Trigonal Li2BrI from first principles

Li2BrI was derived from Cu2BrI (R3m; itself made from CuI by substitution) by replacing Cu by Li.

Method
PBEsol: plane-wave DFT (GPAW), gave the structure
B3LYP: hybrid DFT (VASP), at the PBEsol geometry
PET-OMat-S: machine-learned potential, relaxed for itself
r2SCAN+rVV10: meta-GGA DFT (VASP), at the PBEsol geometry

Computing times, on virtual CPUs of a shared server
Method | k-points | One run
PBEsol (GPAW) | 8×8×8 | 83 s on 2 CPUs
r2SCAN+rVV10 (VASP) | 8×8×8 | not given
B3LYP (VASP) | 5×5×5 | not given
PET-OMat-S | n/a | under 1 s on 1 CPU
One run is the wall time to compute the 4-atom cell from scratch, at fixed geometry with those k-points, plus any analysis of its bands, orbitals and charges, which differs between methods.

Spin-orbit coupling is left out of the properties listed below, though the crystal holds I. The formation energy's elemental references include the Br2 molecule and the I2 molecule.

Properties
Property | Method and value
Band gap (eV) | PBEsol gives 3.93, B3LYP gives 5.49, r2SCAN+rVV10 gives 4.62
Formation energy (eV/atom) | PBEsol gives −1.509, PET-OMat-S gives −1.499
Volume per atom (Å³) | PBEsol gives 28.41, PET-OMat-S gives 29.39
Bulk modulus (GPa) | PET-OMat-S gives 16
Harmonic-mean electron mass (m_e) | PBEsol gives 0.383, r2SCAN+rVV10 gives 0.402
Highest TO phonon at Γ (cm⁻¹) | PBEsol gives 353, PET-OMat-S gives 332

In PBEsol the gap is direct; the valence edge is mainly I p; the conduction edge is mainly Br s, Li s and I s.

Stability
At 0 K, PBEsol finds no imaginary vibration at the zone centre.

Structure
{"space_group": "R3m (No. 160, hexagonal axes)", "abc_angstrom": [4.315, 4.315, 21.151], "angles": [90, 90, 120], "sites": [["Li", "3a", 0, 0, 0.1176], ["Li", "3a", 0, 0, 0.6323], ["Br", "3a", 0, 0, 0.9988], ["I", "3a", 0, 0, 0.5013]]}